Relaxed structures: Mn2FeGa

One point defect at a time was put into Mn2FeGa: Mn vacancy; Ga vacancy; Mn-on-Ga antisite. The perfect cell has 32 atoms. Its lattice was held, and the atoms relaxed.

A neutral Mn vacancy in Mn2FeGa (P4/mmm), 32-atom cell, spin-polarized, relaxed in PBEsol:
{"group": "Immm", "cell": {"a": 7.633, "b": 7.633, "c": 12.726}, "sites": [["Fe", "8m", 0.2481, 0.5, 0.1258], ["Fe", "8m", 0.2492, 0.5, 0.3755], ["Ga", "8l", 0, 0.2363, 0.1184], ["Ga", "8l", 0, 0.2515, 0.3734], ["Mn", "2b", 0, 0.5, 0.5], ["Mn", "2c", 0, 0, 0.5], ["Mn", "2d", 0, 0.5, 0], ["Mn", "4i", 0, 0, 0.2515], ["Mn", "4j", 0, 0.5, 0.247], ["Mn", "8k", 0.25, 0.25, 0.25], ["Mn", "8n", 0.2433, 0.2479, 0.5]]}

A neutral Mn vacancy in Mn2FeGa (P4/mmm), 32-atom cell, spin-polarized, relaxed in r2SCAN (doubtful):
{"group": "Immm", "cell": {"a": 7.67, "b": 7.67, "c": 14.557}, "sites": [["Fe", "8m", 0.2486, 0.5, 0.1248], ["Fe", "8m", 0.2489, 0.5, 0.3733], ["Ga", "8l", 0, 0.2455, 0.1251], ["Ga", "8l", 0, 0.2503, 0.3756], ["Mn", "2b", 0, 0.5, 0.5], ["Mn", "2c", 0, 0, 0.5], ["Mn", "2d", 0, 0.5, 0], ["Mn", "4i", 0, 0, 0.2512], ["Mn", "4j", 0, 0.5, 0.2492], ["Mn", "8k", 0.25, 0.25, 0.25], ["Mn", "8n", 0.2434, 0.2444, 0]]}

A neutral Ga vacancy in Mn2FeGa (P4/mmm), 32-atom cell, spin-polarized, relaxed in PBEsol:
{"group": "I4/mmm", "cell": {"a": 7.633, "c": 12.726}, "sites": [["Fe", "8f", 0.25, 0.25, 0.25], ["Fe", "8h", 0.2462, 0.2462, 0], ["Ga", "2a", 0, 0, 0], ["Ga", "4c", 0, 0.5, 0], ["Ga", "4d", 0, 0.5, 0.25], ["Ga", "4e", 0, 0, 0.2524], ["Mn", "16n", 0, 0.2406, 0.383], ["Mn", "16n", 0, 0.2488, 0.1253]]}

A neutral Ga vacancy in Mn2FeGa (P4/mmm), 32-atom cell, spin-polarized, relaxed in r2SCAN (doubtful):
{"group": "I4/mmm", "cell": {"a": 7.67, "c": 14.557}, "sites": [["Fe", "8f", 0.25, 0.25, 0.25], ["Fe", "8h", 0.2438, 0.2438, 0], ["Ga", "2a", 0, 0, 0], ["Ga", "4c", 0, 0.5, 0], ["Ga", "4d", 0, 0.5, 0.25], ["Ga", "4e", 0, 0, 0.253], ["Mn", "16n", 0, 0.2486, 0.3777], ["Mn", "16n", 0, 0.2492, 0.1264]]}

A neutral Mn-on-Ga antisite in Mn2FeGa (P4/mmm), 32-atom cell, spin-polarized, relaxed in PBEsol (doubtful):
{"group": "I4/mmm", "cell": {"a": 7.633, "c": 12.726}, "sites": [["Fe", "8f", 0.25, 0.25, 0.25], ["Fe", "8h", 0.2499, 0.2499, 0], ["Ga", "2a", 0, 0, 0], ["Ga", "4c", 0, 0.5, 0], ["Ga", "4d", 0, 0.5, 0.25], ["Ga", "4e", 0, 0, 0.2505], ["Mn", "2b", 0, 0, 0.5], ["Mn", "16n", 0, 0.2475, 0.3769], ["Mn", "16n", 0, 0.2505, 0.1244]]}

A neutral Mn-on-Ga antisite in Mn2FeGa (P4/mmm), 32-atom cell, spin-polarized, relaxed in r2SCAN (doubtful):
{"group": "I4/mmm", "cell": {"a": 7.67, "c": 14.557}, "sites": [["Fe", "8f", 0.25, 0.25, 0.25], ["Fe", "8h", 0.2445, 0.2445, 0.5], ["Ga", "2a", 0, 0, 0], ["Ga", "4c", 0, 0.5, 0], ["Ga", "4d", 0, 0.5, 0.25], ["Ga", "4e", 0, 0, 0.2522], ["Mn", "2b", 0, 0, 0.5], ["Mn", "16n", 0, 0.2491, 0.1248], ["Mn", "16n", 0, 0.2525, 0.3746]]}
